B5AlP4As2 (P3m1)

B5AlP4As2 was modelled from Ga5AlP4As2 (P3m1; itself made from GaP by substitution) by replacing Ga by B.

Method
r2SCAN: meta-GGA DFT (our DFT code), gave the structure
PBEsol: plane-wave DFT (our DFT code), relaxed for itself
PET-MAD-S 1.6: machine-learned potential, relaxed for itself

Computing times, on virtual CPUs of a shared Intel Xeon server
Method | k-points | One run
r2SCAN (our DFT code) | 10×10×2 | 71 s on 1 CPU
PBEsol (our DFT code) | 10×10×2 | 60 s on 1 CPU
SCAN (VASP) | 10×10×2 | not given
TASK (VASP) | 10×10×2 | not given
HSE06 (VASP) | 10×10×2 | not given
PET-MAD-S 1.6 | n/a | under 1 s on 1 CPU
One run is the wall time to compute the 12-atom cell from scratch, at fixed geometry with those k-points, plus any analysis of its bands, orbitals and charges, which differs between methods. HSE06 (VASP) takes its exact exchange from every second k-point along each axis.

The formation energy's elemental references include orthorhombic P. The density of states is a broadened average over interpolated bands, and can be 20% or more from the value at the Fermi level itself.

Structure
Trigonal, P3m1 (No. 156), with a = 3.357 Å, c = 16.813 Å
Al 1b (1/3, 2/3, 0.2143)
P 1a (0, 0, 0.0524), 1a (0, 0, 0.9205), 1c (2/3, 1/3, 0.2812), 1b (1/3, 2/3, 0.7418)
B 1a (0, 0, 0.4583), 1a (0, 0, 0.5622), 1c (2/3, 1/3, 0.7785), 1c (2/3, 1/3, 0.8837), 1b (1/3, 2/3, 0.0859)
As 1c (2/3, 1/3, 0.4176), 1b (1/3, 2/3, 0.6036)

Properties
Property | r2SCAN | PBEsol | PET-MAD-S 1.6
Formation energy (eV/atom) | −0.157 | −0.106 | −0.174
Volume per atom (Å³) | 13.67 | 13.47 | 13.58
Bulk modulus (GPa) | n/a | 132 | 129
Density of states within 0.4 eV of E_F (states/eV per atom) | 0.06 | 0.10 | n/a
Highest phonon at Γ (cm⁻¹) | n/a | 856 | 825

It has no band gap in r2SCAN.

Stability
At 0 K, PBEsol finds no imaginary vibration at the zone centre.